Relaxed structures: Ru2RhCo2Al5

In Ru2RhCo2Al5, one Co atom in 6 (14-fold site) was replaced by Ni or Pt. All runs used one cell of 30 atoms, in which the atoms and the lattice relaxed.

Ru2RhCo2Al5 (P1), relaxed in r2SCAN:
30
Lattice="-0.0103 -2.9481 -6.5105 -6.5248 2.9467 -0.0097 -0.0097 5.8933 -6.5091" pbc="T T T"
Ru -5.917 4.419 -11.081
Al -1.307 2.945 -10.356
Ru -3.262 1.472 -9.746
Ru -3.261 4.419 -9.746
Al -5.247 2.945 -9.095
Al -5.247 5.892 -9.094
Co -0.633 1.472 -8.425
Co -0.632 4.42 -8.424
Al -2.626 -0.002 -7.841
Al -2.626 2.945 -7.841
Al -2.626 5.893 -7.84
Co -4.588 1.472 -7.183
Co -4.588 4.419 -7.183
Co -4.588 7.366 -7.183
Al -6.486 2.946 -6.559
Al -6.486 5.893 -6.558
Rh -1.985 -1.475 -5.914
Rh -1.985 1.472 -5.913
Rh -1.985 4.419 -5.913
Al -3.962 -0.001 -5.229
Al -3.962 2.946 -5.229
Al -3.962 5.894 -5.228
Ru -5.907 1.472 -4.571
Ru -5.907 4.42 -4.571
Al -1.297 -0.001 -3.846
Al -1.297 2.946 -3.846
Ru -3.251 1.473 -3.236
Al -5.237 2.946 -2.585
Co -0.622 1.473 -1.915
Al -6.476 2.947 -0.049

Ru2RhCo2Al5 (P1), relaxed in PBEsol:
30
Lattice="-0.0069 -2.9398 -6.5042 -6.5162 2.9393 -0.0067 -0.007 5.8778 -6.5034" pbc="T T T"
Ru -5.9 4.408 -11.067
Al -1.301 2.938 -10.345
Ru -3.26 1.469 -9.74
Ru -3.26 4.408 -9.739
Al -5.242 2.938 -9.077
Al -5.242 5.877 -9.076
Co -0.635 1.469 -8.418
Co -0.635 4.408 -8.418
Al -2.62 -0.001 -7.83
Al -2.62 2.938 -7.829
Al -2.62 5.877 -7.829
Co -4.573 1.469 -7.174
Co -4.574 4.408 -7.174
Co -4.574 7.347 -7.174
Al -6.472 2.939 -6.555
Al -6.472 5.878 -6.554
Rh -1.972 -1.47 -5.902
Rh -1.972 1.469 -5.901
Rh -1.972 4.408 -5.901
Al -3.95 0 -5.23
Al -3.95 2.939 -5.229
Al -3.95 5.878 -5.229
Ru -5.893 1.469 -4.563
Ru -5.893 4.409 -4.563
Al -1.294 0 -3.841
Al -1.294 2.939 -3.841
Ru -3.253 1.469 -3.236
Al -5.235 2.939 -2.573
Co -0.628 1.47 -1.914
Al -6.465 2.94 -0.051

Ru2RhCo2Al5 (P1), relaxed in r2SCAN+rVV10:
30
Lattice="-0.0101 -2.9417 -6.497 -6.5115 2.9403 -0.0094 -0.0095 5.8805 -6.4957" pbc="T T T"
Ru -5.904 4.409 -11.058
Al -1.304 2.939 -10.334
Ru -3.255 1.469 -9.727
Ru -3.255 4.41 -9.726
Al -5.237 2.939 -9.075
Al -5.237 5.88 -9.074
Co -0.632 1.469 -8.408
Co -0.632 4.41 -8.407
Al -2.621 -0.002 -7.824
Al -2.621 2.939 -7.824
Al -2.62 5.88 -7.823
Co -4.578 1.469 -7.168
Co -4.577 4.41 -7.168
Co -4.577 7.351 -7.167
Al -6.472 2.94 -6.546
Al -6.472 5.88 -6.546
Rh -1.98 -1.472 -5.9
Rh -1.98 1.469 -5.9
Rh -1.98 4.41 -5.9
Al -3.954 -0.001 -5.22
Al -3.954 2.94 -5.219
Al -3.953 5.881 -5.219
Ru -5.895 1.469 -4.561
Ru -5.894 4.41 -4.561
Al -1.294 -0.001 -3.838
Al -1.294 2.94 -3.837
Ru -3.246 1.47 -3.23
Al -5.227 2.94 -2.578
Co -0.622 1.47 -1.911
Al -6.462 2.941 -0.049

Ru2RhCo2Al5 (P1), relaxed in HSE06:
30
Lattice="-0.0109 -2.9397 -6.4882 -6.4998 2.9376 -0.0099 -0.0097 5.8758 -6.4866" pbc="T T T"
Ru -5.898 4.405 -11.044
Al -1.301 2.936 -10.322
Ru -3.241 1.467 -9.709
Ru -3.24 4.406 -9.708
Al -5.218 2.936 -9.075
Al -5.217 5.874 -9.074
Co -0.622 1.468 -8.394
Co -0.622 4.406 -8.393
Al -2.62 -0.002 -7.819
Al -2.619 2.937 -7.818
Al -2.619 5.875 -7.818
Co -4.578 1.468 -7.159
Co -4.578 4.406 -7.158
Co -4.577 7.345 -7.158
Al -6.464 2.937 -6.529
Al -6.463 5.875 -6.528
Rh -1.987 -1.471 -5.901
Rh -1.986 1.467 -5.9
Rh -1.986 4.406 -5.9
Al -3.953 -0.001 -5.199
Al -3.952 2.937 -5.199
Al -3.952 5.876 -5.198
Ru -5.888 1.468 -4.557
Ru -5.887 4.406 -4.557
Al -1.29 -0.001 -3.835
Al -1.29 2.938 -3.834
Ru -3.23 1.469 -3.221
Al -5.207 2.937 -2.587
Co -0.612 1.469 -1.906
Al -6.453 2.938 -0.041

Ni substituting for Co (14-fold site) in Ru2RhCo2Al5 (P1), 1 in 6, relaxed in r2SCAN:
30
Lattice="-0.0127 -2.9557 -6.5058 -6.5256 2.9546 -0.0122 -0.0121 5.9096 -6.5049" pbc="T T T"
Ru -5.918 4.429 -11.069
Al -1.307 2.952 -10.352
Ru -3.266 1.479 -9.739
Ru -3.256 4.432 -9.747
Al -5.234 2.971 -9.092
Al -5.246 5.909 -9.089
Co -0.635 1.472 -8.416
Co -0.633 4.437 -8.419
Al -2.656 0.017 -7.831
Al -2.629 2.955 -7.837
Al -2.655 5.89 -7.833
Co -4.607 1.483 -7.182
Co -4.599 4.426 -7.174
Co -4.591 7.386 -7.178
Al -6.491 5.911 -6.554
Al -6.488 2.969 -6.537
Rh -1.983 -1.482 -5.933
Rh -1.988 1.477 -5.912
Rh -1.989 4.434 -5.915
Al -3.962 -0.001 -5.226
Al -3.965 2.957 -5.22
Al -3.966 5.908 -5.225
Ru -5.905 1.476 -4.569
Ru -5.918 4.435 -4.55
Al -1.3 -0.021 -3.87
Al -1.306 2.977 -3.865
Ru -3.231 1.474 -3.232
Al -5.218 2.937 -2.59
Ni -0.627 1.477 -1.92
Al -6.47 2.939 -0.036

Ni substituting for Co (14-fold site) in Ru2RhCo2Al5 (P1), 1 in 6, relaxed in PBEsol:
30
Lattice="-0.0112 -2.952 -6.4948 -6.5135 2.9513 -0.0109 -0.0109 5.9025 -6.4941" pbc="T T T"
Ru -5.904 4.423 -11.049
Al -1.303 2.948 -10.332
Ru -3.263 1.478 -9.725
Ru -3.253 4.427 -9.733
Al -5.228 2.967 -9.07
Al -5.24 5.902 -9.068
Co -0.636 1.47 -8.402
Co -0.635 4.433 -8.405
Al -2.647 0.017 -7.816
Al -2.622 2.952 -7.822
Al -2.647 5.883 -7.818
Co -4.593 1.481 -7.169
Co -4.585 4.421 -7.162
Co -4.576 7.378 -7.165
Al -6.473 2.966 -6.53
Al -6.475 5.904 -6.547
Rh -1.973 -1.48 -5.919
Rh -1.978 1.476 -5.897
Rh -1.98 4.429 -5.901
Al -3.952 -0.001 -5.222
Al -3.954 2.954 -5.216
Al -3.955 5.901 -5.221
Ru -5.892 1.474 -4.56
Ru -5.905 4.43 -4.539
Al -1.297 -0.02 -3.86
Al -1.304 2.972 -3.855
Ru -3.23 1.472 -3.23
Al -5.214 2.934 -2.579
Ni -0.632 1.475 -1.918
Al -6.456 2.936 -0.039

Ni substituting for Co (14-fold site) in Ru2RhCo2Al5 (P1), 1 in 6, relaxed in r2SCAN+rVV10:
30
Lattice="-0.0125 -2.9494 -6.492 -6.5121 2.9483 -0.012 -0.0119 5.897 -6.4912" pbc="T T T"
Ru -5.906 4.42 -11.045
Al -1.304 2.945 -10.33
Ru -3.26 1.476 -9.719
Ru -3.249 4.423 -9.727
Al -5.224 2.964 -9.072
Al -5.236 5.896 -9.069
Co -0.634 1.469 -8.399
Co -0.632 4.427 -8.402
Al -2.649 0.017 -7.814
Al -2.624 2.949 -7.82
Al -2.649 5.878 -7.816
Co -4.596 1.479 -7.166
Co -4.588 4.417 -7.159
Co -4.58 7.37 -7.163
Al -6.474 2.962 -6.524
Al -6.477 5.898 -6.541
Rh -1.978 -1.478 -5.919
Rh -1.983 1.474 -5.899
Rh -1.984 4.425 -5.902
Al -3.954 -0.001 -5.217
Al -3.956 2.951 -5.21
Al -3.958 5.895 -5.215
Ru -5.892 1.472 -4.559
Ru -5.906 4.425 -4.54
Al -1.297 -0.02 -3.861
Al -1.303 2.97 -3.856
Ru -3.225 1.471 -3.226
Al -5.208 2.931 -2.583
Ni -0.626 1.474 -1.916
Al -6.457 2.933 -0.037

Ni substituting for Co (14-fold site) in Ru2RhCo2Al5 (P1), 1 in 6, relaxed in HSE06:
30
Lattice="-0.0117 -2.9448 -6.4879 -6.5044 2.9447 -0.0116 -0.0117 5.8891 -6.4876" pbc="T T T"
Ru -5.899 4.415 -11.038
Al -1.3 2.942 -10.328
Ru -3.247 1.475 -9.709
Ru -3.237 4.417 -9.715
Al -5.203 2.963 -9.078
Al -5.218 5.889 -9.075
Co -0.625 1.471 -8.393
Co -0.624 4.419 -8.395
Al -2.656 0.02 -7.811
Al -2.625 2.946 -7.819
Al -2.655 5.868 -7.813
Co -4.596 1.478 -7.161
Co -4.589 4.412 -7.155
Co -4.583 7.36 -7.159
Al -6.467 2.96 -6.507
Al -6.47 5.891 -6.526
Rh -1.983 -1.475 -5.921
Rh -1.988 1.472 -5.903
Rh -1.988 4.42 -5.906
Al -3.953 0 -5.2
Al -3.955 2.947 -5.194
Al -3.957 5.887 -5.199
Ru -5.887 1.471 -4.556
Ru -5.901 4.419 -4.541
Al -1.296 -0.023 -3.867
Al -1.303 2.969 -3.863
Ru -3.211 1.469 -3.219
Al -5.188 2.925 -2.594
Ni -0.616 1.472 -1.912
Al -6.45 2.927 -0.023

Pt substituting for Co (14-fold site) in Ru2RhCo2Al5 (P1), 1 in 6, relaxed in r2SCAN:
30
Lattice="-0.0111 -2.9609 -6.5392 -6.555 2.9598 -0.0106 -0.0102 5.9205 -6.5386" pbc="T T T"
Ru -5.939 4.435 -11.12
Al -1.307 2.958 -10.403
Ru -3.275 1.485 -9.794
Ru -3.264 4.442 -9.8
Al -5.217 3.004 -9.145
Al -5.268 5.919 -9.136
Co -0.636 1.48 -8.461
Co -0.634 4.439 -8.463
Al -2.705 0.033 -7.862
Al -2.638 2.962 -7.881
Al -2.704 5.884 -7.866
Co -4.618 1.489 -7.208
Co -4.617 4.438 -7.205
Co -4.613 7.393 -7.21
Al -6.52 5.92 -6.586
Al -6.506 3.003 -6.53
Al -6.5 8.836 -6.536
Rh -2.006 -1.489 -5.945
Rh -2.001 1.484 -5.946
Rh -2 4.443 -5.949
Al -3.979 -0.001 -5.249
Al -3.982 2.962 -5.244
Al -3.982 5.919 -5.248
Ru -5.927 1.474 -4.59
Ru -5.932 4.449 -4.581
Al -1.313 -0.04 -3.931
Al -1.325 3.002 -3.926
Ru -3.248 1.473 -3.256
Al -5.206 2.915 -2.617
Pt -0.62 1.48 -1.923

Pt substituting for Co (14-fold site) in Ru2RhCo2Al5 (P1), 1 in 6, relaxed in PBEsol:
30
Lattice="-0.0102 -2.9573 -6.5277 -6.5426 2.9562 -0.0097 -0.0093 5.9132 -6.5271" pbc="T T T"
Ru -5.924 4.429 -11.099
Al -1.303 2.954 -10.383
Ru -3.272 1.484 -9.779
Ru -3.26 4.436 -9.787
Al -5.21 3.002 -9.122
Al -5.262 5.911 -9.114
Co -0.639 1.474 -8.446
Co -0.636 4.438 -8.448
Al -2.631 2.958 -7.866
Al -2.698 5.875 -7.851
Al -2.7 0.035 -7.846
Co -4.609 1.489 -7.196
Co -4.604 4.432 -7.191
Co -4.599 7.383 -7.197
Al -6.505 5.913 -6.578
Al -6.491 3.001 -6.52
Al -6.484 8.824 -6.527
Rh -1.995 -1.488 -5.934
Rh -1.992 1.483 -5.931
Rh -1.991 4.438 -5.934
Al -3.968 -0.001 -5.245
Al -3.972 2.959 -5.239
Al -3.971 5.912 -5.243
Ru -5.912 1.471 -4.581
Ru -5.92 4.445 -4.566
Al -1.309 -0.041 -3.924
Al -1.322 2.999 -3.917
Ru -3.243 1.47 -3.253
Al -5.2 2.91 -2.607
Pt -0.625 1.478 -1.921

Pt substituting for Co (14-fold site) in Ru2RhCo2Al5 (P1), 1 in 6, relaxed in r2SCAN+rVV10:
30
Lattice="-0.011 -2.9545 -6.5253 -6.5413 2.9534 -0.0105 -0.0101 5.9077 -6.5247" pbc="T T T"
Ru -5.926 4.425 -11.096
Al -1.304 2.951 -10.381
Ru -3.268 1.482 -9.773
Ru -3.258 4.432 -9.779
Al -5.207 2.998 -9.124
Al -5.258 5.906 -9.115
Co -0.636 1.476 -8.443
Co -0.633 4.431 -8.445
Al -2.632 2.955 -7.864
Al -2.699 0.033 -7.845
Al -2.698 5.872 -7.849
Co -4.608 1.486 -7.193
Co -4.607 4.428 -7.19
Co -4.602 7.377 -7.195
Al -6.506 5.907 -6.573
Al -6.492 2.997 -6.517
Al -6.486 8.817 -6.523
Rh -2.001 -1.486 -5.932
Rh -1.996 1.481 -5.932
Rh -1.995 4.434 -5.935
Al -3.971 -0.001 -5.239
Al -3.973 2.956 -5.234
Al -3.974 5.906 -5.238
Ru -5.914 1.47 -4.58
Ru -5.919 4.44 -4.57
Al -1.31 -0.04 -3.923
Al -1.322 2.995 -3.917
Ru -3.242 1.469 -3.25
Al -5.196 2.909 -2.61
Pt -0.62 1.477 -1.92

Pt substituting for Co (14-fold site) in Ru2RhCo2Al5 (P1), 1 in 6, relaxed in HSE06:
30
Lattice="-0.0101 -2.9504 -6.5209 -6.5324 2.95 -0.0099 -0.0099 5.8999 -6.5205" pbc="T T T"
Al -6.489 5.856 -13.029
Ru -5.92 4.421 -11.091
Al -1.301 2.947 -10.377
Ru -3.255 1.48 -9.762
Ru -3.246 4.426 -9.766
Al -5.189 2.993 -9.132
Al -5.241 5.899 -9.122
Co -0.627 1.478 -8.437
Co -0.626 4.421 -8.438
Al -2.631 2.952 -7.862
Al -2.699 0.032 -7.843
Al -2.699 5.865 -7.846
Co -4.605 1.483 -7.188
Co -4.605 4.424 -7.186
Co -4.602 7.368 -7.19
Al -6.497 5.9 -6.559
Al -6.483 2.993 -6.504
Rh -2.006 -1.482 -5.931
Rh -2 1.479 -5.935
Rh -1.998 4.428 -5.937
Al -3.969 -0.001 -5.221
Al -3.971 2.952 -5.219
Al -3.972 5.899 -5.222
Ru -5.908 1.47 -4.576
Ru -5.913 4.433 -4.573
Al -1.309 -0.039 -3.923
Al -1.319 2.991 -3.919
Ru -3.232 1.469 -3.242
Al -5.18 2.906 -2.622
Pt -0.609 1.475 -1.915
